Relaxed structures from a DFT study of Cl on O's site in BeO (P63mc)

They can include metastable forms, forms that only their symmetry keeps from distorting, and reference structures, such as a clean host or a free molecule. Many lattices were held, and may come from another functional.

A supercell with the defect (36 Be, 1 Cl and 35 O atoms, charge +1), relaxed in r2SCAN:
72
Lattice="8.0785 0 0 4.0393 6.9962 0 0 0 8.7474" pbc="T T T"
Be 4.041 3.886 0
Cl 8.08 1.553 1.608
O 2.726 1.543 1.652
O 5.357 1.544 1.652
O 4.041 3.885 1.652
O 6.727 3.917 1.652
O 9.434 3.917 1.652
O 5.412 6.196 1.652
O 8.08 6.218 1.654
O 10.749 6.196 1.652
Be 4.038 0.779 2.184
Be 2.702 3.117 2.192
Be 5.374 3.117 2.192
Be 4.038 5.431 2.192
Be 6.73 5.443 2.184
Be 9.424 5.443 2.184
Be 1.595 0.635 2.3
Be 6.481 0.635 2.3
Be 8.077 3.399 2.3
O 4.038 0.778 3.834
O 2.692 3.111 3.836
O 5.384 3.111 3.836
O 4.038 5.442 3.836
O 6.731 5.444 3.834
O 9.423 5.444 3.834
O 1.372 0.763 3.874
O 6.704 0.763 3.874
O 8.077 3.142 3.874
Be 2.718 1.567 4.393
Be 5.364 1.567 4.393
Be 8.08 1.553 4.381
Be 4.041 3.886 4.376
Be 6.71 3.899 4.393
Be 9.45 3.899 4.393
Be 5.387 6.191 4.393
Be 8.08 6.218 4.379
Be 10.773 6.191 4.393
O 2.708 1.56 6.019
O 5.374 1.56 6.019
O 8.08 1.553 6.028
O 4.041 3.885 6.027
O 6.721 3.893 6.019
O 9.44 3.893 6.019
O 5.388 6.203 6.019
O 8.08 6.218 6.023
O 10.773 6.203 6.019
Be 1.383 0.757 6.502
Be 6.693 0.757 6.502
Be 8.077 3.154 6.502
Be 4.038 0.776 6.558
Be 2.698 3.114 6.562
Be 5.378 3.115 6.562
Be 4.038 5.436 6.562
Be 6.733 5.444 6.558
Be 9.421 5.444 6.558
O 1.37 0.765 8.142
O 6.706 0.765 8.142
O 8.077 3.14 8.142
O 4.038 0.777 8.207
O 2.689 3.11 8.218
O 5.387 3.11 8.218
O 4.038 5.446 8.218
O 6.733 5.444 8.207
O 9.422 5.444 8.207
Be 8.08 1.554 8.322
Be 2.704 1.552 8.723
Be 5.378 1.552 8.723
Be 6.731 3.895 8.723
Be 9.43 3.895 8.723
Be 5.394 6.21 8.723
Be 8.08 6.218 8.737
Be 10.766 6.21 8.723

A supercell with the defect (96 Be, 1 Cl and 95 O atoms, charge +1), relaxed in r2SCAN:
192
Lattice="10.7714 0 0 5.3857 9.3283 0 0 0 13.1211" pbc="T T T"
O 5.386 1.558 1.647
Cl 10.772 1.555 1.615
O 8.075 6.217 1.647
O 13.467 6.217 1.647
O 2.74 1.542 1.656
O 8.031 1.542 1.656
O 4.039 3.887 1.653
O 6.731 3.887 1.653
O 9.412 3.934 1.656
O 12.13 3.934 1.656
O 5.385 6.218 1.653
O 10.771 6.226 1.654
O 6.766 8.516 1.656
O 9.431 8.547 1.654
O 12.112 8.547 1.654
O 14.776 8.516 1.656
Be 4.085 0.774 2.19
Be 6.687 0.774 2.19
Be 2.707 3.118 2.198
Be 5.386 3.114 2.188
Be 8.064 3.118 2.198
Be 4.043 5.439 2.188
Be 6.729 5.439 2.188
Be 9.406 5.483 2.19
Be 12.138 5.483 2.19
Be 8.105 7.736 2.19
Be 13.439 7.736 2.19
Be 5.386 7.757 2.198
Be 10.772 7.774 2.191
Be 1.614 0.623 2.302
Be 9.158 0.623 2.303
Be 10.771 3.419 2.302
O 4.046 0.777 3.842
O 6.726 0.777 3.842
O 2.692 3.109 3.845
O 5.386 3.11 3.839
O 8.08 3.109 3.845
O 4.039 5.442 3.839
O 6.733 5.442 3.839
O 9.423 5.448 3.842
O 12.121 5.448 3.842
O 5.386 7.775 3.845
O 8.083 7.769 3.842
O 10.772 7.774 3.841
O 13.461 7.769 3.842
O 1.378 0.759 3.875
O 9.394 0.759 3.875
O 10.772 3.146 3.875
Be 2.718 1.563 4.409
Be 5.386 1.558 4.384
Be 8.053 1.563 4.409
Be 10.771 1.555 4.393
Be 4.045 3.89 4.379
Be 6.726 3.89 4.379
Be 9.405 3.904 4.409
Be 12.138 3.904 4.409
Be 5.386 6.212 4.379
Be 8.076 6.217 4.384
Be 10.771 6.224 4.384
Be 13.467 6.217 4.384
Be 6.737 8.525 4.409
Be 9.43 8.548 4.384
Be 12.113 8.548 4.383
Be 14.806 8.525 4.409
O 2.698 1.557 6.038
O 5.385 1.556 6.028
O 8.073 1.557 6.038
O 10.771 1.555 6.024
O 4.041 3.888 6.026
O 6.73 3.888 6.026
O 9.42 3.89 6.038
O 12.122 3.89 6.038
O 5.385 6.217 6.026
O 8.077 6.218 6.028
O 10.771 6.219 6.027
O 13.465 6.218 6.028
O 6.732 8.545 6.038
O 14.81 8.545 6.038
O 9.425 8.55 6.027
O 12.117 8.55 6.027
Be 1.35 0.776 6.566
Be 4.045 0.775 6.567
Be 6.727 0.775 6.567
Be 9.422 0.776 6.566
Be 2.701 3.114 6.57
Be 5.386 3.111 6.564
Be 8.071 3.114 6.57
Be 10.772 3.114 6.566
Be 4.041 5.441 6.564
Be 6.731 5.441 6.564
Be 9.425 5.448 6.567
Be 12.119 5.448 6.567
Be 5.386 7.765 6.57
Be 8.084 7.77 6.567
Be 10.772 7.774 6.564
Be 13.459 7.77 6.567
O 1.346 0.778 8.214
O 4.043 0.776 8.211
O 6.729 0.776 8.211
O 9.426 0.778 8.214
O 2.698 3.112 8.21
O 5.386 3.11 8.213
O 8.074 3.112 8.21
O 10.772 3.109 8.214
O 4.04 5.441 8.213
O 6.732 5.441 8.213
O 9.425 5.445 8.211
O 12.118 5.445 8.211
O 5.386 7.769 8.21
O 8.082 7.772 8.211
O 10.772 7.774 8.212
O 13.462 7.772 8.211
Be 2.702 1.558 8.733
Be 5.386 1.556 8.745
Be 8.069 1.558 8.733
Be 10.771 1.555 8.735
Be 4.042 3.889 8.747
Be 6.729 3.889 8.747
Be 9.417 3.893 8.733
Be 12.125 3.893 8.733
Be 5.386 6.215 8.747
Be 8.077 6.218 8.745
Be 10.771 6.221 8.744
Be 13.465 6.218 8.745
Be 6.733 8.541 8.733
Be 9.427 8.55 8.744
Be 12.116 8.55 8.744
Be 14.809 8.541 8.733
O 2.704 1.558 10.381
O 5.385 1.556 10.397
O 8.067 1.558 10.381
O 10.771 1.554 10.409
O 4.04 3.887 10.401
O 6.731 3.887 10.401
O 9.416 3.895 10.381
O 12.127 3.895 10.381
O 5.385 6.217 10.401
O 8.077 6.218 10.397
O 10.771 6.22 10.396
O 13.465 6.218 10.397
O 6.735 8.539 10.381
O 14.808 8.539 10.381
O 9.426 8.55 10.396
O 12.117 8.55 10.396
Be 1.385 0.755 10.868
Be 4.047 0.776 10.922
Be 6.725 0.776 10.922
Be 9.387 0.755 10.868
Be 2.698 3.112 10.921
Be 5.386 3.111 10.93
Be 8.074 3.112 10.921
Be 10.772 3.154 10.868
Be 4.04 5.441 10.93
Be 6.732 5.441 10.93
Be 9.423 5.449 10.922
Be 12.12 5.449 10.922
Be 5.386 7.769 10.921
Be 8.084 7.768 10.922
Be 10.772 7.774 10.927
Be 13.459 7.768 10.922
O 1.374 0.762 12.518
O 9.398 0.762 12.518
O 10.772 3.141 12.518
O 4.044 0.776 12.579
O 6.728 0.776 12.579
O 2.688 3.107 12.588
O 5.386 3.11 12.586
O 8.084 3.107 12.588
O 4.04 5.442 12.586
O 6.732 5.442 12.586
O 9.425 5.446 12.579
O 12.119 5.446 12.579
O 5.386 7.779 12.588
O 8.083 7.771 12.579
O 10.772 7.774 12.583
O 13.461 7.771 12.579
Be 10.771 1.555 12.693
Be 2.71 1.552 13.099
Be 5.386 1.556 13.109
Be 8.061 1.552 13.099
Be 4.042 3.888 13.118
Be 6.729 3.888 13.118
Be 9.419 3.903 13.099
Be 12.124 3.903 13.099
Be 5.385 6.216 13.118
Be 8.077 6.218 13.109
Be 10.771 6.224 13.113
Be 13.466 6.218 13.109
Be 6.743 8.537 13.099
Be 9.429 8.548 13.113
Be 12.113 8.548 13.113
Be 14.799 8.537 13.099

A supercell with the defect (36 Be, 1 Cl and 35 O atoms, charge +1), relaxed in HSE06 with r2SCAN's correction to the forces for the k-mesh:
72
Lattice="8.0527 0 0 4.0263 6.9738 0 0 0 8.7199" pbc="T T T"
Be 4.028 3.873 0
O 2.717 1.54 1.645
O 5.34 1.54 1.645
Cl 8.055 1.548 1.603
O 4.028 3.873 1.646
O 6.705 3.904 1.645
O 9.405 3.904 1.645
O 5.393 6.175 1.645
O 8.055 6.198 1.648
O 10.716 6.175 1.645
Be 4.025 0.776 2.178
Be 2.693 3.107 2.184
Be 5.357 3.107 2.184
Be 4.025 5.413 2.184
Be 6.71 5.426 2.178
Be 9.393 5.426 2.178
Be 1.588 0.634 2.292
Be 6.462 0.633 2.292
Be 8.052 3.386 2.292
O 4.025 0.775 3.821
O 2.683 3.101 3.823
O 5.366 3.101 3.823
O 4.025 5.425 3.823
O 6.71 5.426 3.821
O 9.392 5.426 3.821
O 1.366 0.762 3.863
O 6.683 0.762 3.863
O 8.051 3.131 3.863
Be 8.054 1.549 4.369
Be 2.709 1.562 4.379
Be 5.347 1.562 4.379
Be 4.028 3.873 4.362
Be 6.689 3.886 4.379
Be 9.419 3.886 4.379
Be 5.37 6.171 4.379
Be 8.054 6.198 4.365
Be 10.739 6.171 4.379
O 8.055 1.548 6.012
O 2.699 1.556 6
O 5.357 1.556 6
O 4.028 3.873 6.007
O 6.7 3.881 6
O 9.41 3.881 6
O 5.371 6.183 6
O 8.055 6.198 6.003
O 10.738 6.183 6
Be 1.378 0.755 6.483
Be 4.025 0.773 6.538
Be 6.673 0.755 6.483
Be 2.689 3.104 6.542
Be 5.361 3.104 6.542
Be 8.052 3.143 6.483
Be 4.025 5.418 6.542
Be 6.712 5.427 6.538
Be 9.391 5.427 6.538
O 1.366 0.762 8.118
O 6.683 0.762 8.118
O 8.051 3.131 8.118
O 4.025 0.774 8.18
O 2.68 3.1 8.191
O 5.369 3.1 8.191
O 4.025 5.428 8.191
O 6.711 5.427 8.18
O 9.391 5.427 8.18
Be 8.054 1.549 8.298
Be 2.696 1.547 8.697
Be 5.36 1.547 8.697
Be 6.709 3.883 8.697
Be 9.4 3.883 8.697
Be 5.377 6.19 8.697
Be 8.054 6.198 8.709
Be 10.732 6.19 8.697

A supercell with the defect (36 Be, 1 Cl and 35 O atoms, charge +1), relaxed in PBEsol with r2SCAN's correction to the forces for the k-mesh:
72
Lattice="8.0834 0 0 4.0417 7.0004 0 0 0 8.7516" pbc="T T T"
Be 4.043 3.888 -0.001
O 2.727 1.547 1.65
O 5.361 1.547 1.65
Cl 8.085 1.555 1.607
O 6.729 3.917 1.65
O 9.442 3.917 1.65
O 5.412 6.198 1.65
O 10.759 6.198 1.65
O 4.044 3.888 1.651
O 8.086 6.221 1.653
Be 4.04 0.779 2.186
Be 2.703 3.119 2.192
Be 5.378 3.119 2.192
Be 4.04 5.434 2.192
Be 6.735 5.447 2.186
Be 9.429 5.447 2.186
Be 1.593 0.637 2.3
Be 6.488 0.636 2.3
Be 8.082 3.399 2.3
O 4.04 0.778 3.835
O 2.693 3.113 3.836
O 5.387 3.113 3.836
O 4.04 5.446 3.836
O 6.736 5.447 3.835
O 9.428 5.447 3.835
O 1.37 0.765 3.878
O 6.71 0.765 3.878
O 8.082 3.142 3.878
Be 2.719 1.568 4.395
Be 5.368 1.568 4.395
Be 8.085 1.554 4.384
Be 4.043 3.888 4.378
Be 6.714 3.901 4.395
Be 9.456 3.901 4.395
Be 5.39 6.194 4.395
Be 8.085 6.221 4.381
Be 10.78 6.194 4.395
O 2.71 1.562 6.022
O 5.377 1.562 6.022
O 8.086 1.554 6.036
O 4.044 3.888 6.029
O 6.725 3.896 6.022
O 9.446 3.896 6.022
O 5.391 6.206 6.022
O 8.085 6.221 6.025
O 10.78 6.206 6.022
Be 1.383 0.758 6.507
Be 6.698 0.758 6.507
Be 8.082 3.156 6.507
Be 4.04 0.776 6.562
Be 2.7 3.116 6.566
Be 5.381 3.116 6.566
Be 4.04 5.439 6.566
Be 6.737 5.448 6.562
Be 9.427 5.448 6.562
O 1.373 0.764 8.149
O 6.707 0.764 8.149
O 8.082 3.145 8.149
O 4.04 0.777 8.211
O 2.691 3.112 8.221
O 5.39 3.112 8.221
O 4.04 5.449 8.221
O 6.737 5.448 8.211
O 9.427 5.448 8.211
Be 8.085 1.555 8.327
Be 2.706 1.552 8.729
Be 5.381 1.552 8.729
Be 6.735 3.897 8.729
Be 9.436 3.897 8.729
Be 5.397 6.214 8.729
Be 8.085 6.221 8.741
Be 10.773 6.214 8.729
